Relaxed structures: CuBr2

One point defect at a time was put into a sheet of CuBr2: Cu vacancy; Br vacancy. The perfect cell has 36 atoms. Its lattice was held, and the atoms relaxed.

A sheet of CuBr2, spin-polarized, relaxed in PBE:
36
Lattice="11.9429 -5.7243 0 2.906 12.9212 0 0 0 15.9502" pbc="T T F"
Br 11.881 -3.836 6.474
Br 5.909 -0.973 6.474
Br 10.375 -0.728 6.474
Br 4.403 2.134 6.474
Br 8.869 2.38 6.474
Br 13.334 2.625 6.474
Br 2.897 5.242 6.474
Br 7.362 5.487 6.474
Br 11.828 5.733 6.474
Br 5.856 8.595 6.474
Br 10.322 8.84 6.474
Br 4.35 11.702 6.474
Cu 5.971 -2.862 7.975
Cu 10.437 -2.617 7.975
Cu 0 0 7.975
Cu 4.465 0.245 7.975
Cu 8.931 0.491 7.975
Cu 2.959 3.353 7.975
Cu 7.424 3.598 7.975
Cu 11.89 3.844 7.975
Cu 1.453 6.461 7.975
Cu 5.918 6.706 7.975
Cu 10.384 6.951 7.975
Cu 4.412 9.814 7.975
Br 10.499 -4.505 9.476
Br 4.527 -1.643 9.476
Br 8.993 -1.398 9.476
Br 3.021 1.464 9.476
Br 7.486 1.71 9.476
Br 11.952 1.955 9.476
Br 1.515 4.572 9.476
Br 5.98 4.817 9.476
Br 10.446 5.063 9.476
Br 4.474 7.925 9.476
Br 8.939 8.17 9.476
Br 2.968 11.032 9.476

A neutral Cu vacancy in a sheet of CuBr2, 36-atom cell, relaxed in PBE:
35
Lattice="11.9429 -5.7243 0 2.906 12.9212 0 0 0 15.9502" pbc="T T F"
Br 3.979 1.928 6.284
Br 5.735 -1.06 6.415
Br 2.721 5.158 6.415
Br 10.388 -0.679 6.542
Br 8.837 2.371 6.451
Br 13.381 2.626 6.495
Br 7.336 5.468 6.451
Br 5.903 8.575 6.542
Br 10.352 8.876 6.495
Br 12.077 -3.555 6.615
Br 11.995 5.814 6.551
Br 4.692 11.683 6.615
Cu 3.996 0.01 7.763
Cu 2.484 3.13 7.763
Cu 5.971 -2.862 7.975
Cu 10.43 -2.602 7.975
Cu 8.903 0.549 7.975
Cu 7.424 3.598 7.975
Cu 1.453 6.461 7.975
Cu 5.946 6.648 7.975
Cu 4.419 9.799 7.975
Cu 12.365 4.067 8.187
Cu 10.853 7.187 8.187
Br 10.157 -4.486 9.335
Br 2.772 10.752 9.335
Br 8.946 -1.378 9.408
Br 2.854 1.383 9.399
Br 4.461 7.876 9.408
Br 4.497 -1.679 9.455
Br 7.513 1.729 9.499
Br 12.128 2.039 9.535
Br 1.468 4.571 9.455
Br 6.012 4.826 9.499
Br 9.114 8.257 9.535
Br 10.87 5.268 9.666

A neutral Br vacancy in a sheet of CuBr2, 36-atom cell, relaxed in PBE:
35
Lattice="11.9429 -5.7243 0 2.906 12.9212 0 0 0 15.9502" pbc="T T F"
Br 5.939 -1 6.412
Br 4.303 2.066 6.393
Br 13.332 2.665 6.412
Br 2.782 5.205 6.393
Br 7.289 5.451 6.383
Br 11.854 5.761 6.44
Br 10.36 8.843 6.44
Br 8.824 2.319 6.451
Br 5.781 8.597 6.451
Br 10.515 -0.753 6.649
Br 4.417 11.828 6.649
Cu 4.356 0.146 7.844
Cu 13.25 0.712 7.844
Cu 2.79 3.271 7.835
Cu 6.03 -2.85 7.941
Cu 7.356 3.556 7.868
Cu 11.936 3.882 7.941
Cu 5.843 6.678 7.868
Cu 10.444 6.981 7.942
Cu 8.915 0.446 8.01
Cu 4.367 9.829 8.01
Cu 10.814 -2.131 8.59
Cu 0.615 -0.005 8.59
Br 2.743 1.309 9.311
Br 1.221 4.449 9.311
Br 5.904 4.78 9.348
Br 4.537 -1.674 9.416
Br 7.388 1.76 9.422
Br 11.934 1.982 9.416
Br 10.511 5.112 9.446
Br 4.453 7.816 9.422
Br 9.019 8.191 9.446
Br 10.859 -4.331 9.454
Br 8.786 -1.315 9.638
Br 2.905 10.819 9.638
